Relaxed structures: CoNiAl5

In CoNiAl5, a fraction x of the Ni atoms was replaced by Ag. Every composition used one cell of 21 atoms with 3 of these sites, and the atoms and the lattice relaxed.

CoNiAl5 (Cm), spin-polarized, relaxed in PBEsol (VASP):
{"group": "Cm", "cell": {"a": 4.838, "b": 2.799, "c": 14.362, "beta": 96.46}, "sites": [["Al", "2a", 0.0716, 0.5, 0.7146], ["Al", "2a", 0.2096, 0.5, 0.1307], ["Al", "2a", 0.2924, 0, 0.8775], ["Al", "2a", 0.3511, 0.5, 0.5534], ["Al", "2a", 0.4324, 0, 0.2952], ["Co", "2a", 0.0007, 0, 0.0035], ["Ni", "2a", 0.1421, 0, 0.4251]]}

CoAgAl5 (Cm), spin-polarized, relaxed in PBEsol (VASP):
{"group": "Cm", "cell": {"a": 4.927, "b": 2.846, "c": 15.064, "beta": 96.4}, "sites": [["Ag", "2a", 0.1415, 0, 0.4237], ["Al", "2a", 0.075, 0.5, 0.7262], ["Al", "2a", 0.2073, 0.5, 0.12], ["Al", "2a", 0.2933, 0, 0.8818], ["Al", "2a", 0.3578, 0.5, 0.5735], ["Al", "2a", 0.4249, 0, 0.2743], ["Co", "2a", 0.0001, 0, 0.0006]]}
